Relaxed structures: Y2Ru3Ge5

In Y2Ru3Ge5, one Ge atom in 20 (4-fold site) was replaced by Si, In or Sn. All runs used one cell of 40 atoms, in which the atoms and the lattice relaxed.

Y2Ru3Ge5 (C2/c), relaxed in r2SCAN:
{"group": "C2/c", "cell": {"a": 13.676, "b": 9.823, "c": 5.753, "beta": 114.84}, "sites": [["Ge", "4e", 0, 0.5, 0.25], ["Ge", "8f", 0.0888, 0.1742, 0.5894], ["Ge", "8f", 0.208, 0.0001, 0.9577], ["Ru", "4e", 0, 0.0006, 0.25], ["Ru", "8f", 0.147, 0.4076, 0.6473], ["Y", "8f", 0.1387, 0.2689, 0.1389]]}

Y2Ru3Ge5 (C2/c), relaxed in PBEsol:
{"group": "C2/c", "cell": {"a": 13.609, "b": 9.767, "c": 5.701, "beta": 114.72}, "sites": [["Ge", "4e", 0, 0.4999, 0.25], ["Ge", "8f", 0.0874, 0.1762, 0.5879], ["Ge", "8f", 0.2066, 0.0001, 0.9562], ["Ru", "4e", 0, 0.0005, 0.25], ["Ru", "8f", 0.1477, 0.409, 0.648], ["Y", "8f", 0.1398, 0.2691, 0.1399]]}

Y2Ru3Ge5 (C2/c), relaxed in r2SCAN+D3(BJ)-ATM:
{"group": "C2/c", "cell": {"a": 13.636, "b": 9.797, "c": 5.731, "beta": 114.82}, "sites": [["Ge", "4e", 0, 0.5, 0.25], ["Ge", "8f", 0.0889, 0.1743, 0.5895], ["Ge", "8f", 0.2078, 0.0001, 0.9574], ["Ru", "4e", 0, 0.0006, 0.25], ["Ru", "8f", 0.1471, 0.4076, 0.6474], ["Y", "8f", 0.1387, 0.269, 0.139]]}

Y2Ru3Ge5 (started in C2/c), relaxed in r2SCANh:
{"group": "Ibam", "cell": {"a": 9.789, "b": 12.388, "c": 5.725}, "sites": [["Ge", "4b", 0, 0.5, 0.25], ["Ge", "8g", 0, 0.2079, 0.25], ["Ge", "8j", 0.1742, 0.0887, 0], ["Ru", "4a", 0, 0, 0.25], ["Ru", "8j", 0.092, 0.353, 0.5], ["Y", "8j", 0.2311, 0.3611, 0]]}

Y2Ru3Ge5 (started in C2/c), relaxed in HSE06:
{"group": "Ibam", "cell": {"a": 9.785, "b": 12.407, "c": 5.704}, "sites": [["Ge", "4b", 0, 0.5, 0.25], ["Ge", "8g", 0, 0.2073, 0.25], ["Ge", "8j", 0.1754, 0.0875, 0], ["Ru", "4a", 0, 0, 0.25], ["Ru", "8j", 0.0912, 0.3527, 0.5], ["Y", "8j", 0.2309, 0.3599, 0]]}

Si substituting for Ge (4-fold site) in Y2Ru3Ge5 (C2/c), 1 in 20, relaxed in r2SCAN:
{"group": "C2", "cell": {"a": 13.654, "b": 9.827, "c": 11.481, "beta": 114.9}, "sites": [["Ge", "2b", 0, 0.5001, 0.5], ["Ge", "4c", 0.0006, 0.5, 0.2473], ["Ge", "4c", 0.0883, 0.1742, 0.6687], ["Ge", "4c", 0.0886, 0.8254, 0.9196], ["Ge", "4c", 0.0895, 0.8262, 0.4198], ["Ge", "4c", 0.0898, 0.1741, 0.1688], ["Ge", "4c", 0.2063, 0, 0.8538], ["Ge", "4c", 0.2086, 0.9999, 0.3541], ["Ge", "4c", 0.2094, 0.0005, 0.1035], ["Ge", "4c", 0.2095, 0.9996, 0.6063], ["Ru", "2a", 0, 0.9995, 0], ["Ru", "2b", 0, 0.9991, 0.5], ["Ru", "4c", 0.0009, 0.0006, 0.2503], ["Ru", "4c", 0.1447, 0.5912, 0.9528], ["Ru", "4c", 0.1453, 0.4085, 0.1912], ["Ru", "4c", 0.1461, 0.4075, 0.6982], ["Ru", "4c", 0.1468, 0.5929, 0.4487], ["Si", "2a", 0, 0.5001, 0], ["Y", "4c", 0.137, 0.2694, 0.9431], ["Y", "4c", 0.1376, 0.7305, 0.6947], ["Y", "4c", 0.1383, 0.7312, 0.1938], ["Y", "4c", 0.1386, 0.2689, 0.4436]]}

Si substituting for Ge (4-fold site) in Y2Ru3Ge5 (C2/c), 1 in 20, relaxed in PBEsol:
{"group": "C2", "cell": {"a": 13.59, "b": 9.77, "c": 11.382, "beta": 114.8}, "sites": [["Ge", "2b", 0, 0.5002, 0.5], ["Ge", "4c", 0.0006, 0.4999, 0.2477], ["Ge", "4c", 0.087, 0.1763, 0.668], ["Ge", "4c", 0.0872, 0.8233, 0.9189], ["Ge", "4c", 0.088, 0.8241, 0.4191], ["Ge", "4c", 0.0884, 0.1762, 0.1683], ["Ge", "4c", 0.2051, 0, 0.8532], ["Ge", "4c", 0.2072, 0.9997, 0.3534], ["Ge", "4c", 0.2079, 0.0005, 0.1029], ["Ge", "4c", 0.208, 0.9997, 0.6055], ["Ru", "2a", 0, 0.9996, 0], ["Ru", "2b", 0, 0.9992, 0.5], ["Ru", "4c", 0.0008, 0.0005, 0.2503], ["Ru", "4c", 0.1454, 0.5898, 0.9526], ["Ru", "4c", 0.146, 0.4099, 0.192], ["Ru", "4c", 0.1469, 0.4091, 0.6987], ["Ru", "4c", 0.1475, 0.5913, 0.449], ["Si", "2a", 0, 0.5002, 0], ["Y", "4c", 0.1382, 0.2695, 0.9438], ["Y", "4c", 0.1388, 0.7305, 0.6953], ["Y", "4c", 0.1394, 0.731, 0.1944], ["Y", "4c", 0.1398, 0.269, 0.4444]]}

Si substituting for Ge (4-fold site) in Y2Ru3Ge5 (C2/c), 1 in 20, relaxed in r2SCAN+D3(BJ)-ATM:
{"group": "C2", "cell": {"a": 13.618, "b": 9.799, "c": 11.44, "beta": 114.88}, "sites": [["Ge", "2b", 0, 0.5001, 0.5], ["Ge", "4c", 0.0006, 0.5, 0.2473], ["Ge", "4c", 0.0883, 0.1744, 0.6687], ["Ge", "4c", 0.0887, 0.8252, 0.9196], ["Ge", "4c", 0.0895, 0.8259, 0.4198], ["Ge", "4c", 0.0898, 0.1744, 0.1688], ["Ge", "4c", 0.2061, 0, 0.8537], ["Ge", "4c", 0.2083, 0.9998, 0.3539], ["Ge", "4c", 0.2091, 0.0005, 0.1034], ["Ge", "4c", 0.2091, 0.9996, 0.6061], ["Ru", "2a", 0, 0.9995, 0], ["Ru", "2b", 0, 0.9991, 0.5], ["Ru", "4c", 0.0009, 0.0006, 0.2503], ["Ru", "4c", 0.1448, 0.5911, 0.9527], ["Ru", "4c", 0.1455, 0.4086, 0.1914], ["Ru", "4c", 0.1463, 0.4077, 0.6983], ["Ru", "4c", 0.147, 0.5927, 0.4487], ["Si", "2a", 0, 0.5001, 0], ["Y", "4c", 0.1372, 0.2694, 0.9432], ["Y", "4c", 0.1377, 0.7305, 0.6947], ["Y", "4c", 0.1384, 0.7312, 0.1939], ["Y", "4c", 0.1387, 0.2689, 0.4437]]}

Si substituting for Ge (4-fold site) in Y2Ru3Ge5 (C2/c), 1 in 20, relaxed in r2SCANh:
{"group": "C2", "cell": {"a": 13.621, "b": 9.792, "c": 11.427, "beta": 114.8}, "sites": [["Ge", "2b", 0, 0.5, 0.5], ["Ge", "4c", 0.0005, 0.5, 0.2473], ["Ge", "4c", 0.0883, 0.1743, 0.669], ["Ge", "4c", 0.0885, 0.8253, 0.9198], ["Ge", "4c", 0.0893, 0.826, 0.4199], ["Ge", "4c", 0.0896, 0.1743, 0.1691], ["Ge", "4c", 0.2064, 0.0001, 0.8536], ["Ge", "4c", 0.2084, 0, 0.3538], ["Ge", "4c", 0.2091, 0.9997, 0.6058], ["Ge", "4c", 0.2092, 0.0003, 0.1033], ["Ru", "2a", 0, 0.0002, 0], ["Ru", "2b", 0, 0.9998, 0.5], ["Ru", "4c", 0.0008, 0, 0.2503], ["Ru", "4c", 0.1448, 0.5908, 0.9525], ["Ru", "4c", 0.1454, 0.4089, 0.1921], ["Ru", "4c", 0.1463, 0.408, 0.6985], ["Ru", "4c", 0.1469, 0.5923, 0.4486], ["Si", "2a", 0, 0.5001, 0], ["Y", "4c", 0.1374, 0.2694, 0.9436], ["Y", "4c", 0.1379, 0.7306, 0.6948], ["Y", "4c", 0.1385, 0.7312, 0.1939], ["Y", "4c", 0.1389, 0.2688, 0.4441]]}

Si substituting for Ge (4-fold site) in Y2Ru3Ge5 (C2/c), 1 in 20, relaxed in HSE06:
{"group": "C2", "cell": {"a": 13.627, "b": 9.788, "c": 11.386, "beta": 114.69}, "sites": [["Ge", "2a", 0, 0.5, 0], ["Ge", "4c", 0.0005, 0.5, 0.7476], ["Ge", "4c", 0.0871, 0.1755, 0.1684], ["Ge", "4c", 0.0873, 0.8242, 0.4191], ["Ge", "4c", 0.0881, 0.8249, 0.9193], ["Ge", "4c", 0.0883, 0.1754, 0.6685], ["Ge", "4c", 0.206, 0.0001, 0.3534], ["Ge", "4c", 0.2078, 0.9999, 0.8535], ["Ge", "4c", 0.2085, 0.0003, 0.603], ["Ge", "4c", 0.2085, 0.9997, 0.1055], ["Ru", "2a", 0, 0.9998, 0], ["Ru", "2b", 0, 0.0001, 0.5], ["Ru", "4c", 0.0007, 0, 0.7502], ["Ru", "4c", 0.145, 0.59, 0.4523], ["Ru", "4c", 0.1456, 0.4096, 0.6924], ["Ru", "4c", 0.1466, 0.4088, 0.1986], ["Ru", "4c", 0.1471, 0.5915, 0.9488], ["Si", "2b", 0, 0.5001, 0.5], ["Y", "4c", 0.1385, 0.2697, 0.4443], ["Y", "4c", 0.1391, 0.7304, 0.1953], ["Y", "4c", 0.1395, 0.7308, 0.6944], ["Y", "4c", 0.14, 0.2691, 0.9447]]}

In substituting for Ge (4-fold site) in Y2Ru3Ge5 (C2/c), 1 in 20, relaxed in r2SCAN:
{"group": "C2", "cell": {"a": 13.741, "b": 9.803, "c": 11.609, "beta": 114.99}, "sites": [["Ge", "2b", 0, 0.5008, 0.5], ["Ge", "4c", 0.0016, 0.5002, 0.7466], ["Ge", "4c", 0.0846, 0.1749, 0.1685], ["Ge", "4c", 0.0878, 0.8255, 0.419], ["Ge", "4c", 0.0879, 0.8255, 0.917], ["Ge", "4c", 0.0918, 0.174, 0.6717], ["Ge", "4c", 0.2043, 0.9968, 0.106], ["Ge", "4c", 0.2056, 0.0025, 0.599], ["Ge", "4c", 0.2056, 0.0022, 0.3543], ["Ge", "4c", 0.2183, 0.9986, 0.8575], ["In", "2a", 0, 0.4989, 0], ["Ru", "2a", 0, 0.9982, 0], ["Ru", "2b", 0, 0.0021, 0.5], ["Ru", "4c", 0.0027, 0, 0.7507], ["Ru", "4c", 0.1476, 0.5917, 0.45], ["Ru", "4c", 0.1498, 0.4034, 0.2173], ["Ru", "4c", 0.1502, 0.4093, 0.6972], ["Ru", "4c", 0.1525, 0.5957, 0.9357], ["Y", "4c", 0.1365, 0.2687, 0.4455], ["Y", "4c", 0.1398, 0.7352, 0.6921], ["Y", "4c", 0.1405, 0.7321, 0.1991], ["Y", "4c", 0.143, 0.2636, 0.9449]]}

In substituting for Ge (4-fold site) in Y2Ru3Ge5 (C2/c), 1 in 20, relaxed in PBEsol:
{"group": "C2", "cell": {"a": 13.686, "b": 9.738, "c": 11.505, "beta": 114.85}, "sites": [["Ge", "2a", 0, 0.5009, 0], ["Ge", "4c", 0.0015, 0.5002, 0.2466], ["Ge", "4c", 0.0831, 0.1769, 0.6676], ["Ge", "4c", 0.0863, 0.8232, 0.9181], ["Ge", "4c", 0.0866, 0.8235, 0.4164], ["Ge", "4c", 0.0905, 0.1763, 0.1711], ["Ge", "4c", 0.203, 0.9968, 0.6052], ["Ge", "4c", 0.204, 0.0026, 0.0984], ["Ge", "4c", 0.2041, 0.0022, 0.8534], ["Ge", "4c", 0.2161, 0.9986, 0.3565], ["In", "2b", 0, 0.4989, 0.5], ["Ru", "2a", 0, 0.002, 0], ["Ru", "2b", 0, 0.9981, 0.5], ["Ru", "4c", 0.0029, 0, 0.2508], ["Ru", "4c", 0.1485, 0.59, 0.9504], ["Ru", "4c", 0.1507, 0.4111, 0.1974], ["Ru", "4c", 0.1508, 0.4048, 0.7175], ["Ru", "4c", 0.1533, 0.5944, 0.4366], ["Y", "4c", 0.1377, 0.2688, 0.946], ["Y", "4c", 0.141, 0.7349, 0.1926], ["Y", "4c", 0.1416, 0.7315, 0.6991], ["Y", "4c", 0.144, 0.2643, 0.4458]]}

In substituting for Ge (4-fold site) in Y2Ru3Ge5 (C2/c), 1 in 20, relaxed in r2SCAN+D3(BJ)-ATM:
{"group": "C2", "cell": {"a": 13.707, "b": 9.775, "c": 11.568, "beta": 114.96}, "sites": [["Ge", "2b", 0, 0.5008, 0.5], ["Ge", "4c", 0.0015, 0.5002, 0.7466], ["Ge", "4c", 0.0846, 0.1751, 0.1684], ["Ge", "4c", 0.0878, 0.8253, 0.419], ["Ge", "4c", 0.0879, 0.8252, 0.9171], ["Ge", "4c", 0.0918, 0.1743, 0.6716], ["Ge", "4c", 0.2041, 0.9968, 0.1059], ["Ge", "4c", 0.2053, 0.0025, 0.5989], ["Ge", "4c", 0.2054, 0.0021, 0.3542], ["Ge", "4c", 0.2177, 0.9986, 0.8572], ["In", "2a", 0, 0.4989, 0], ["Ru", "2a", 0, 0.9981, 0], ["Ru", "2b", 0, 0.0021, 0.5], ["Ru", "4c", 0.0028, 0, 0.7507], ["Ru", "4c", 0.1478, 0.5916, 0.4501], ["Ru", "4c", 0.15, 0.4036, 0.2171], ["Ru", "4c", 0.1503, 0.4095, 0.6973], ["Ru", "4c", 0.1526, 0.5955, 0.9361], ["Y", "4c", 0.1367, 0.2687, 0.4455], ["Y", "4c", 0.1398, 0.7351, 0.6922], ["Y", "4c", 0.1406, 0.7319, 0.199], ["Y", "4c", 0.143, 0.2638, 0.9449]]}

In substituting for Ge (4-fold site) in Y2Ru3Ge5 (C2/c), 1 in 20, relaxed in HSE06:
{"group": "C2", "cell": {"a": 13.722, "b": 9.772, "c": 11.506, "beta": 114.81}, "sites": [["Ge", "2b", 0, 0.5009, 0.5], ["Ge", "4c", 0.0014, 0.5002, 0.7465], ["Ge", "4c", 0.0827, 0.1761, 0.1676], ["Ge", "4c", 0.0858, 0.8235, 0.9156], ["Ge", "4c", 0.0863, 0.8243, 0.4186], ["Ge", "4c", 0.0902, 0.1757, 0.6709], ["Ge", "4c", 0.2035, 0.9964, 0.1051], ["Ge", "4c", 0.2051, 0.0033, 0.5995], ["Ge", "4c", 0.2052, 0.0011, 0.3547], ["Ge", "4c", 0.2166, 0.9993, 0.8561], ["In", "2a", 0, 0.4995, 0], ["Ru", "2a", 0, 0.9979, 0], ["Ru", "2b", 0, 0.0017, 0.5], ["Ru", "4c", 0.0025, 0.0002, 0.7507], ["Ru", "4c", 0.1479, 0.591, 0.4503], ["Ru", "4c", 0.1502, 0.4034, 0.217], ["Ru", "4c", 0.1509, 0.4113, 0.6979], ["Ru", "4c", 0.1534, 0.5945, 0.9366], ["Y", "4c", 0.1383, 0.2694, 0.4455], ["Y", "4c", 0.141, 0.7347, 0.6931], ["Y", "4c", 0.1428, 0.731, 0.2], ["Y", "4c", 0.1445, 0.2644, 0.9464]]}

Sn substituting for Ge (4-fold site) in Y2Ru3Ge5 (C2/c), 1 in 20, relaxed in r2SCAN:
{"group": "C2", "cell": {"a": 13.719, "b": 9.807, "c": 11.662, "beta": 115.16}, "sites": [["Ge", "2b", 0, 0.5005, 0.5], ["Ge", "4c", 0.002, 0.5002, 0.7437], ["Ge", "4c", 0.0852, 0.1737, 0.1703], ["Ge", "4c", 0.0869, 0.8245, 0.418], ["Ge", "4c", 0.0903, 0.8285, 0.9164], ["Ge", "4c", 0.0929, 0.1732, 0.6724], ["Ge", "4c", 0.205, 0.9979, 0.1063], ["Ge", "4c", 0.2051, 0.0022, 0.354], ["Ge", "4c", 0.2059, 0.0017, 0.5992], ["Ge", "4c", 0.2221, 0.9988, 0.8597], ["Ru", "2a", 0, 0.9989, 0], ["Ru", "2b", 0, 0.0011, 0.5], ["Ru", "4c", 0.0032, 0.0003, 0.75], ["Ru", "4c", 0.1476, 0.4031, 0.2194], ["Ru", "4c", 0.1479, 0.5912, 0.4501], ["Ru", "4c", 0.1501, 0.5972, 0.9317], ["Ru", "4c", 0.1508, 0.4085, 0.6968], ["Sn", "2a", 0, 0.4989, 0], ["Y", "4c", 0.1361, 0.2673, 0.4468], ["Y", "4c", 0.1378, 0.7323, 0.1962], ["Y", "4c", 0.1412, 0.7358, 0.6913], ["Y", "4c", 0.1422, 0.264, 0.9448]]}

Sn substituting for Ge (4-fold site) in Y2Ru3Ge5 (C2/c), 1 in 20, relaxed in PBEsol:
{"group": "C2", "cell": {"a": 13.654, "b": 9.748, "c": 11.553, "beta": 115.03}, "sites": [["Ge", "2a", 0, 0.5004, 0], ["Ge", "4c", 0.0018, 0.5, 0.2437], ["Ge", "4c", 0.0836, 0.1756, 0.669], ["Ge", "4c", 0.0857, 0.8226, 0.9175], ["Ge", "4c", 0.0892, 0.8265, 0.4161], ["Ge", "4c", 0.0917, 0.1754, 0.172], ["Ge", "4c", 0.2037, 0.9977, 0.6054], ["Ge", "4c", 0.2038, 0.002, 0.8535], ["Ge", "4c", 0.2045, 0.0019, 0.0987], ["Ge", "4c", 0.22, 0.9989, 0.3588], ["Ru", "2a", 0, 0.0013, 0], ["Ru", "2b", 0, 0.9987, 0.5], ["Ru", "4c", 0.0033, 0.0004, 0.2502], ["Ru", "4c", 0.1486, 0.404, 0.7194], ["Ru", "4c", 0.1486, 0.5899, 0.9506], ["Ru", "4c", 0.1507, 0.5959, 0.4322], ["Ru", "4c", 0.1513, 0.4101, 0.1972], ["Sn", "2b", 0, 0.4988, 0.5], ["Y", "4c", 0.1371, 0.2674, 0.947], ["Y", "4c", 0.1388, 0.732, 0.6965], ["Y", "4c", 0.142, 0.7355, 0.1918], ["Y", "4c", 0.1434, 0.2647, 0.4458]]}

Sn substituting for Ge (4-fold site) in Y2Ru3Ge5 (C2/c), 1 in 20, relaxed in r2SCAN+D3(BJ)-ATM:
{"group": "C2", "cell": {"a": 13.68, "b": 9.779, "c": 11.616, "beta": 115.13}, "sites": [["Ge", "2b", 0, 0.5004, 0.5], ["Ge", "4c", 0.0019, 0.5001, 0.7437], ["Ge", "4c", 0.0853, 0.1739, 0.1701], ["Ge", "4c", 0.087, 0.8244, 0.4181], ["Ge", "4c", 0.0904, 0.8282, 0.9166], ["Ge", "4c", 0.0929, 0.1734, 0.6724], ["Ge", "4c", 0.2049, 0.9978, 0.1061], ["Ge", "4c", 0.2049, 0.0022, 0.3539], ["Ge", "4c", 0.2057, 0.0018, 0.5992], ["Ge", "4c", 0.2214, 0.9987, 0.8594], ["Ru", "2a", 0, 0.9988, 0], ["Ru", "2b", 0, 0.0013, 0.5], ["Ru", "4c", 0.0032, 0.0004, 0.7501], ["Ru", "4c", 0.1478, 0.4031, 0.2191], ["Ru", "4c", 0.148, 0.5912, 0.4502], ["Ru", "4c", 0.1502, 0.5971, 0.9321], ["Ru", "4c", 0.1508, 0.4085, 0.6969], ["Sn", "2a", 0, 0.4989, 0], ["Y", "4c", 0.1362, 0.2673, 0.4467], ["Y", "4c", 0.1379, 0.7322, 0.1962], ["Y", "4c", 0.1411, 0.7357, 0.6913], ["Y", "4c", 0.1422, 0.2642, 0.9449]]}

Sn substituting for Ge (4-fold site) in Y2Ru3Ge5 (C2/c), 1 in 20, relaxed in HSE06 (doubtful: the k-mesh, or the interpolation on it, may be too coarse):
{"group": "C2", "cell": {"a": 13.705, "b": 9.783, "c": 11.514, "beta": 114.83}, "sites": [["Ge", "2a", 0, 0.5004, 0], ["Ge", "4c", 0.0013, 0.5001, 0.2447], ["Ge", "4c", 0.0845, 0.1752, 0.6688], ["Ge", "4c", 0.0861, 0.8238, 0.9181], ["Ge", "4c", 0.0882, 0.8261, 0.4172], ["Ge", "4c", 0.0901, 0.1748, 0.1706], ["Ge", "4c", 0.2046, 0.9983, 0.6054], ["Ge", "4c", 0.2053, 0.0017, 0.0997], ["Ge", "4c", 0.2054, 0.0015, 0.8538], ["Ge", "4c", 0.216, 0.9989, 0.357], ["Ru", "2a", 0, 0.001, 0], ["Ru", "2b", 0, 0.9992, 0.5], ["Ru", "4c", 0.0022, 0, 0.2503], ["Ru", "4c", 0.148, 0.5905, 0.95], ["Ru", "4c", 0.149, 0.4051, 0.7154], ["Ru", "4c", 0.15, 0.4094, 0.1978], ["Ru", "4c", 0.1508, 0.5951, 0.436], ["Sn", "2b", 0, 0.4995, 0.5], ["Y", "4c", 0.1383, 0.2684, 0.9463], ["Y", "4c", 0.141, 0.7325, 0.6982], ["Y", "4c", 0.1416, 0.7337, 0.1931], ["Y", "4c", 0.1436, 0.2651, 0.4455]]}
